Relaxed structures: AuAg2

One point defect at a time was put into AuAg2: Ag vacancy; Au vacancy; Ag-on-Au antisite. The perfect cell has 27 atoms. Its lattice was held, and the atoms relaxed.

A neutral Ag vacancy in AuAg2 (I4/mmm), 27-atom cell, relaxed in r2SCAN:
{"group": "I4mm", "cell": {"a": 8.65, "c": 12.504}, "sites": [["Ag", "2a", 0, 0, 0.9997], ["Ag", "8c", 0.166, 0.166, 0.4989], ["Ag", "8c", 0.1673, 0.1673, 0.8335], ["Ag", "8d", 0, 0.3266, 0.3337], ["Ag", "8d", 0, 0.3341, 0.9987], ["Au", "2a", 0, 0, 0.665], ["Au", "8c", 0.1639, 0.1639, 0.1686], ["Au", "8d", 0, 0.334, 0.6669]]}

A neutral Ag vacancy in AuAg2 (I4/mmm), 27-atom cell, relaxed in PBEsol:
{"group": "I4mm", "cell": {"a": 8.562, "c": 12.325}, "sites": [["Ag", "2a", 0, 0, 0.9999], ["Ag", "8c", 0.1658, 0.1658, 0.4988], ["Ag", "8c", 0.1671, 0.1671, 0.8335], ["Ag", "8d", 0, 0.3275, 0.3336], ["Ag", "8d", 0, 0.334, 0.999], ["Au", "2a", 0, 0, 0.6655], ["Au", "8c", 0.1642, 0.1642, 0.1685], ["Au", "8d", 0, 0.3338, 0.6668]]}

A neutral Au vacancy in AuAg2 (I4/mmm), 27-atom cell, relaxed in r2SCAN:
{"group": "I4/mmm", "cell": {"a": 8.65, "c": 12.504}, "sites": [["Ag", "4e", 0, 0, 0.3326], ["Ag", "16m", 0.1642, 0.1642, 0.1646], ["Ag", "16n", 0, 0.3337, 0.3328], ["Au", "8h", 0.1683, 0.1683, 0.5], ["Au", "8i", 0, 0.3278, 0]]}

A neutral Au vacancy in AuAg2 (I4/mmm), 27-atom cell, relaxed in PBEsol:
{"group": "I4/mmm", "cell": {"a": 8.562, "c": 12.325}, "sites": [["Ag", "4e", 0, 0, 0.3326], ["Ag", "16m", 0.1645, 0.1645, 0.1646], ["Ag", "16n", 0, 0.3335, 0.3328], ["Au", "8h", 0.1679, 0.1679, 0.5], ["Au", "8i", 0, 0.3288, 0]]}

A neutral Ag-on-Au antisite in AuAg2 (I4/mmm), 27-atom cell, relaxed in r2SCAN:
{"group": "I4/mmm", "cell": {"a": 8.65, "c": 12.504}, "sites": [["Ag", "2a", 0, 0, 0], ["Ag", "4e", 0, 0, 0.3326], ["Ag", "16m", 0.1664, 0.1664, 0.1671], ["Ag", "16n", 0, 0.3334, 0.3327], ["Au", "8h", 0.1671, 0.1671, 0.5], ["Au", "8i", 0, 0.3325, 0]]}

A neutral Ag-on-Au antisite in AuAg2 (I4/mmm), 27-atom cell, relaxed in PBEsol:
{"group": "I4/mmm", "cell": {"a": 8.562, "c": 12.325}, "sites": [["Ag", "2a", 0, 0, 0], ["Ag", "4e", 0, 0, 0.3327], ["Ag", "16m", 0.1664, 0.1664, 0.167], ["Ag", "16n", 0, 0.3335, 0.3328], ["Au", "8h", 0.167, 0.167, 0.5], ["Au", "8i", 0, 0.3327, 0]]}
